Monoclinic HfZrSeS5 from first principles

The starting structure is that of HfS3 (P2_1/m), with 1/2 of the Hf replaced by Zr and 1/6 of the S replaced by Se in one ordered arrangement.

The geometry is from PBE+D3(BJ) (GPAW, 550 eV cutoff) under symmetry constraints. Single-point runs followed with the hybrid HSE06@PBE (GPAW). Values from the machine-learned potential SevenNet-l3i5+D3(BJ) follow a separate relaxation.

Computing times, on virtual CPUs of a shared server
Method | k-points | One run
PBE+D3(BJ) (GPAW) | 5×7×3 | 3.2 min on 2 CPUs
r2SCAN+rVV10 (VASP) | 5×7×3 | not given
HSE06@PBE (GPAW) | 3×4×2 | 2.5 min on 2 CPUs
SevenNet-l3i5+D3(BJ) | n/a | under 1 s on 1 CPU
One run is the wall time to compute the 8-atom cell from scratch, at fixed geometry with those k-points, plus any analysis of its bands, orbitals and charges, which differs between methods.

The formation energy's elemental references include the S8 molecule. In PBE+D3(BJ), the valence edge lies off the points of symmetry and was only roughly located, which at times puts the hole mass 10% or more off.

The crystal is monoclinic (Pm). Its primitive cell in extended XYZ format, in Å:
8
Lattice="5.0408 0 0.0223 0 3.6156 0 -1.1451 0 9.0334" pbc="T T T"
S 4.357 1.808 1.723
S -0.355 0 7.509
S 0.682 0 4.053
S 3.189 1.808 5.012
S 1.731 0 7.449
Se 2.108 1.808 1.397
Zr 0.667 1.808 5.922
Hf 3.205 0 3.157

At 0 K, SevenNet-l3i5+D3(BJ) finds no imaginary vibration in a supercell of 64 atoms.

Band gap (eV): PBE+D3(BJ) gives 0.63, HSE06@PBE gives 1.37
Formation energy (eV/atom): PBE+D3(BJ) gives −1.342, SevenNet-l3i5+D3(BJ) gives −1.312
Volume per atom (Å³): PBE+D3(BJ) gives 20.59, SevenNet-l3i5+D3(BJ) gives 20.71
Bulk modulus (GPa): SevenNet-l3i5+D3(BJ) gives 30
Harmonic-mean electron mass (m_e): PBE+D3(BJ) gives 0.298
Harmonic-mean hole mass (m_e): PBE+D3(BJ) gives 0.62

In PBE+D3(BJ) the gap is indirect; the valence edge is mainly S p and Se p; the conduction edge is mainly S p and Se p.